Computed properties of Rb5HBr3F (Cm)

Rb5HBr3F was modelled from Cs5HF4 (C2/m) by replacing 75% of the F by Br in an ordered pattern, then replacing Cs by Rb.

r2SCAN: meta-GGA DFT, gave the structure
HSE06: hybrid DFT, relaxed for itself
PBEsol: plane-wave DFT, relaxed for itself
SevenNet-l3i5: machine-learned potential, relaxed for itself

Computing times, on virtual CPUs of a shared AMD EPYC server
Method | k-points | One run
r2SCAN | 6×6×6 | 3.4 min on 2 CPUs
PBEsol | 6×6×6 | 1.7 min on 1 CPU
r2SCAN+SOC | 6×6×6 | 2.4 min on 4 CPUs
RS-DDH | 3×3×3 | 76 s on 2 CPUs
HSE06 | 4×4×4 | 2.1 min on 2 CPUs
SevenNet-l3i5 | n/a | under 1 s on 1 CPU
One run is the wall time to compute the 10-atom cell from scratch, at fixed geometry with those k-points, plus any analysis of its bands, orbitals and charges, which differs between methods. One run of RS-DDH leaves out the run for its permittivity. Semilocal runs correct the energies, forces and stresses of HSE06 for a coarse k-mesh, and a single run's time leaves them out.

The formation energy's elemental references include the Br2 molecule. The HSE06 k-mesh is coarse, which can put its gap about 0.05 eV off.

The crystal is monoclinic (Cm). Its primitive cell in POSCAR format:
Rb5HBr3F
1.0
0 -4.5253 0
-7.6972 2.2626 -0.0836
-2.1926 2.2626 -10.0137
H Br F Rb
1 3 1 5
Direct
0.9889 0.5092 0.4686
0.7987 0.9043 0.6931
0.2008 0.1067 0.2949
0.5949 0.28 0.9099
0.3954 0.6914 0.0994
0.9817 0.944 0.0194
0.8206 0.4446 0.1966
0.2236 0.6064 0.8409
0.581 0.7698 0.3921
0.4143 0.2436 0.585

Property | r2SCAN | HSE06 | PBEsol | SevenNet-l3i5
Band gap (eV) | 3.66 | 4.19 | 3.15 | n/a
Formation energy (eV/atom) | −1.830 | −1.697 | −1.644 | −1.646
Volume per atom (Å³) | 34.80 | 35.81 | 33.78 | 37.78
Mean static permittivity | 6.4 | n/a | 7.2 | n/a
Bulk modulus (GPa) | n/a | 12 | 13 | 13
Harmonic-mean electron mass (m_e) | 0.762 | 0.783 | 0.741 | n/a
Harmonic-mean hole mass (m_e) | 7.65 | 7.16 | 6.51 | n/a

In r2SCAN the gap is indirect; the valence edge is mainly H s. The hybrid RS-DDH in a DFT program disagrees on the band gap, giving 6.06 eV.

At 0 K, r2SCAN finds no imaginary vibration at the zone centre.